Relaxed structures: Ti8C5

The amount of Cl in Ti8C5 was varied, by putting it in place of one C atom (site 2 of 3) in cells of 52 and 13 atoms. In each cell the atoms and the lattice relaxed.

Ti8C5 (R-3m), relaxed in SCAN (VASP):
{"group": "R-3m", "cell": {"a": 6.117, "c": 14.831}, "sites": [["C", "3a", 0, 0, 0], ["C", "3b", 0, 0, 0.5], ["C", "9d", 0, 0.5, 0.5], ["Ti", "6c", 0, 0, 0.2447], ["Ti", "18h", 0.0094, 0.5047, 0.7543]]}

Cl substituting for C (site 2 of 3) in Ti8C5 (R-3m), 5% Cl, relaxed in r2SCAN (our DFT code):
{"group": "R-3m", "cell": {"a": 12.331, "c": 14.929}, "sites": [["C", "3a", 0, 0, 0], ["C", "9d", 0, 0.5, 0.5], ["C", "9e", 0, 0.5, 0], ["C", "18g", 0, 0.2511, 0.5], ["C", "18h", 0.083, 0.166, 0.1664], ["Cl", "3b", 0, 0, 0.5], ["Ti", "6c", 0, 0, 0.2434], ["Ti", "18h", 0.0017, 0.5008, 0.7563], ["Ti", "18h", 0.0806, 0.1613, 0.9121], ["Ti", "18h", 0.0923, 0.1845, 0.4169], ["Ti", "36i", 0.0035, 0.2512, 0.2446]]}

Cl substituting for C (site 2 of 3) in Ti8C5 (R-3m), 5% Cl, relaxed in PBEsol (our DFT code):
{"group": "R-3m", "cell": {"a": 12.235, "c": 14.798}, "sites": [["C", "3a", 0, 0, 0], ["C", "9d", 0, 0.5, 0.5], ["C", "9e", 0, 0.5, 0], ["C", "18g", 0, 0.2513, 0.5], ["C", "18h", 0.083, 0.166, 0.1665], ["Cl", "3b", 0, 0, 0.5], ["Ti", "6c", 0, 0, 0.2441], ["Ti", "18h", 0.0016, 0.5008, 0.7557], ["Ti", "18h", 0.0808, 0.1615, 0.9122], ["Ti", "18h", 0.0918, 0.1836, 0.4172], ["Ti", "36i", 0.0035, 0.2513, 0.2449]]}

Cl substituting for C (site 2 of 3) in Ti8C5 (R-3m), 5% Cl, relaxed in HSE06 (our DFT code):
{"group": "R-3m", "cell": {"a": 12.255, "c": 14.86}, "sites": [["C", "3a", 0, 0, 0], ["C", "9d", 0, 0.5, 0.5], ["C", "9e", 0, 0.5, 0], ["C", "18g", 0, 0.2511, 0.5], ["C", "18h", 0.083, 0.1659, 0.1664], ["Cl", "3b", 0, 0, 0.5], ["Ti", "6c", 0, 0, 0.2432], ["Ti", "18h", 0.0017, 0.5008, 0.7567], ["Ti", "18h", 0.0806, 0.1613, 0.9119], ["Ti", "18h", 0.0923, 0.1846, 0.4171], ["Ti", "36i", 0.0037, 0.2514, 0.2445]]}

Cl substituting for C (site 2 of 3) in Ti8C5 (R-3m), 20% Cl, relaxed in r2SCAN (our DFT code):
{"group": "R-3m", "cell": {"a": 6.294, "c": 15.042}, "sites": [["C", "3a", 0, 0, 0], ["C", "9d", 0, 0.5, 0.5], ["Cl", "3b", 0, 0, 0.5], ["Ti", "6c", 0, 0, 0.2447], ["Ti", "18h", 0.0327, 0.5164, 0.7518]]}

Cl substituting for C (site 2 of 3) in Ti8C5 (R-3m), 20% Cl, relaxed in PBEsol (our DFT code):
{"group": "R-3m", "cell": {"a": 6.241, "c": 14.897}, "sites": [["C", "3a", 0, 0, 0], ["C", "9d", 0, 0.5, 0.5], ["Cl", "3b", 0, 0, 0.5], ["Ti", "6c", 0, 0, 0.2454], ["Ti", "18h", 0.0312, 0.5156, 0.7519]]}

Cl substituting for C (site 2 of 3) in Ti8C5 (R-3m), 20% Cl, relaxed in SCAN (VASP):
{"group": "R-3m", "cell": {"a": 6.282, "c": 15.032}, "sites": [["C", "3a", 0, 0, 0], ["C", "9d", 0, 0.5, 0.5], ["Cl", "3b", 0, 0, 0.5], ["Ti", "6c", 0, 0, 0.2451], ["Ti", "18h", 0.0322, 0.5161, 0.7513]]}

Cl substituting for C (site 2 of 3) in Ti8C5 (R-3m), 20% Cl, relaxed in HSE06 (our DFT code):
{"group": "R-3m", "cell": {"a": 6.25, "c": 14.976}, "sites": [["C", "3a", 0, 0, 0], ["C", "9d", 0, 0.5, 0.5], ["Cl", "3b", 0, 0, 0.5], ["Ti", "6c", 0, 0, 0.2442], ["Ti", "18h", 0.0329, 0.5164, 0.7518]]}
